Relaxed structures: TaCrW

In TaCrW, every Ta atom was replaced by Zr, Nb or Mo. Each began in the structure of TaCrW, and the atoms and the lattice relaxed within its symmetry.

TaCrW (P-4m2), relaxed in r2SCAN (VASP):
{"group": "P-4m2", "cell": {"a": 5.115, "c": 7.117}, "sites": [["Cr", "4k", 0.2586, 0.5, 0.3887], ["Ta", "1b", 0.5, 0.5, 0], ["Ta", "1d", 0, 0, 0.5], ["Ta", "2g", 0, 0.5, 0.7427], ["W", "4j", 0, 0.2538, 0.1373]]}

TaCrW (P-4m2), relaxed in PBEsol (VASP):
{"group": "P-4m2", "cell": {"a": 5.085, "c": 7.094}, "sites": [["Cr", "4k", 0.2578, 0.5, 0.3879], ["Ta", "1b", 0.5, 0.5, 0], ["Ta", "1d", 0, 0, 0.5], ["Ta", "2g", 0, 0.5, 0.7421], ["W", "4j", 0, 0.2537, 0.137]]}

ZrCrW (P-4m2), relaxed in PBEsol (VASP):
{"group": "P-4m2", "cell": {"a": 5.213, "c": 7.265}, "sites": [["Cr", "4k", 0.2587, 0.5, 0.3858], ["W", "4j", 0, 0.2541, 0.1356], ["Zr", "1b", 0.5, 0.5, 0], ["Zr", "1d", 0, 0, 0.5], ["Zr", "2g", 0, 0.5, 0.7442]]}

NbCrW (P-4m2), relaxed in PBEsol (VASP):
{"group": "P-4m2", "cell": {"a": 5.102, "c": 7.085}, "sites": [["Cr", "4k", 0.2579, 0.5, 0.3886], ["Nb", "1b", 0.5, 0.5, 0], ["Nb", "1d", 0, 0, 0.5], ["Nb", "2g", 0, 0.5, 0.7425], ["W", "4j", 0, 0.2538, 0.1375]]}

MoCrW (P-4m2), relaxed in PBEsol (VASP):
{"group": "P-4m2", "cell": {"a": 5.018, "c": 6.964}, "sites": [["Cr", "4k", 0.2579, 0.5, 0.3907], ["Mo", "1b", 0.5, 0.5, 0], ["Mo", "1d", 0, 0, 0.5], ["Mo", "2g", 0, 0.5, 0.7388], ["W", "4j", 0, 0.254, 0.139]]}

MoCrW (P-4m2), held on the lattice of TaCrW, relaxed in r2SCAN (VASP):
{"group": "P-4m2", "cell": {"a": 5.115, "c": 7.117}, "sites": [["Cr", "4k", 0.2593, 0.5, 0.3914], ["Mo", "1b", 0.5, 0.5, 0], ["Mo", "1d", 0, 0, 0.5], ["Mo", "2g", 0, 0.5, 0.7341], ["W", "4j", 0, 0.2547, 0.1387]]}

MoCrW (P-4m2), held on the lattice of TaCrW, relaxed in PBEsol (VASP):
{"group": "P-4m2", "cell": {"a": 5.085, "c": 7.094}, "sites": [["Cr", "4k", 0.2579, 0.5, 0.3905], ["Mo", "1b", 0.5, 0.5, 0], ["Mo", "1d", 0, 0, 0.5], ["Mo", "2g", 0, 0.5, 0.7376], ["W", "4j", 0, 0.254, 0.1387]]}
